Cs2AgInBr3Cl3 (Cmmm)

This crystal was modelled from Cs2AgInCl6 (Fm-3m) by replacing 50% of the Cl by Br in an ordered pattern, then rearranging the Ag and In atoms into a pattern of space group Cmmm.

Method
PBEsol: plane-wave DFT (our DFT code), gave the structure
HSE06: hybrid DFT (VASP), at the PBEsol geometry
PET-OMAD-S: machine-learned potential, relaxed for itself

Computing times, on virtual CPUs of a shared Intel Xeon (Granite Rapids) server
Method | k-points | One run
PBEsol (our DFT code) | 3×3×2 | 2.7 min on 1 CPU
r2SCAN (our DFT code) | 3×3×2 | 49 s on 2 CPUs
HSE06 (VASP) | 2×2×1 | not given
PET-OMAD-S | n/a | under 1 s on 1 CPU
One run is the wall time to compute the 20-atom cell from scratch, at fixed geometry with those k-points, plus any analysis of its bands, orbitals and charges, which differs between methods.

A machine-learned potential finds that this structure, once disturbed, distorts and gains at least 36 meV per atom. The formation energy's elemental references include the Br2 molecule.

Structure
{"space_group": "Cmmm (No. 65)", "abc_angstrom": [10.681, 10.907, 10.616], "angles": [90, 90, 90], "sites": [["Br", "2c", 0, 0.5, 0.5], ["Br", "2a", 0, 0, 0], ["Cl", "8o", 0.2568, 0, 0.2305], ["Cl", "2d", 0, 0, 0.5], ["Cl", "2b", 0, 0.5, 0], ["Br", "4f", 0.25, 0.25, 0.5], ["Br", "4e", 0.25, 0.25, 0], ["Ag", "4h", 0.2454, 0, 0.5], ["In", "4g", 0.2569, 0, 0], ["Cs", "8n", 0, 0.2449, 0.2748]]}

Properties
Method | Band gap (eV) | Formation energy (eV/atom) | Volume per atom (Å³) | Bulk modulus (GPa)
PBEsol | 0.00 | −1.331 | 30.92 | 25
HSE06 | 0.18 | n/a | n/a | n/a
PET-OMAD-S | n/a | −1.310 | 30.84 | 23

It has no band gap in PBEsol.

Stability
At 0 K, PBEsol finds it unstable, with imaginary vibration at the zone centre (down to 94i cm⁻¹). In PBEsol another ordering, of space group Fmm2, lies 36 meV/atom lower.